Crystal record: CdZn5STe5 (P3m1)

The starting structure is that of ZnTe (P6_3mc), with 1/6 of the Te replaced by S and 1/6 of the Zn replaced by Cd in one ordered arrangement.

The geometry is from PBEsol (our DFT code, 420 eV cutoff) under symmetry constraints. Single-point runs followed with the hybrid HSE06@PBE (GPAW). Values from the machine-learned potential SevenNet-l3i5 follow a separate relaxation.

Computing times, on virtual CPUs of a shared Intel Xeon (Granite Rapids) server
Method | k-points | One run
PBEsol (our DFT code) | 7×7×1 | 76 s on 1 CPU
r2SCAN+D3(BJ) (our DFT code) | 7×7×1 | 54 s on 1 CPU
HSE06@PBE (GPAW) | 4×4×1 | not given
SevenNet-l3i5 | n/a | under 1 s on 1 CPU
One run is the wall time to compute the 12-atom cell from scratch, at fixed geometry with those k-points, plus any analysis of its bands, orbitals and charges, which differs between methods.

Spin-orbit coupling is left out of the properties listed below, though the crystal holds Te. The formation energy's elemental references include the S8 molecule.

Trigonal, P3m1 (No. 156), with a = 4.246 Å, c = 21.045 Å
S 1b (1/3, 2/3, 0.1200)
Zn 1b (1/3, 2/3, 0.0097), 1c (2/3, 1/3, 0.1470), 1c (2/3, 1/3, 0.5047), 1b (1/3, 2/3, 0.6728), 1c (2/3, 1/3, 0.8407)
Cd 1b (1/3, 2/3, 0.3295)
Te 1c (2/3, 1/3, 0.2717), 1b (1/3, 2/3, 0.4615), 1c (2/3, 1/3, 0.6294), 1b (1/3, 2/3, 0.7975), 1c (2/3, 1/3, 0.9654)

Cd has 4 Te at 2.74 to 2.78 Å.

At 0 K, SevenNet-l3i5 finds no imaginary vibration in a supercell of 48 atoms.

Method | Band gap (eV) | Formation energy (eV/atom) | Volume per atom (Å³) | Bulk modulus (GPa)
PBEsol | 0.27 | −0.408 | 27.38 | n/a
HSE06@PBE | 1.04 | n/a | n/a | n/a
SevenNet-l3i5 | n/a | −0.475 | 29.18 | 43

The PBEsol gap is so narrow that the bands may be crossed or inverted.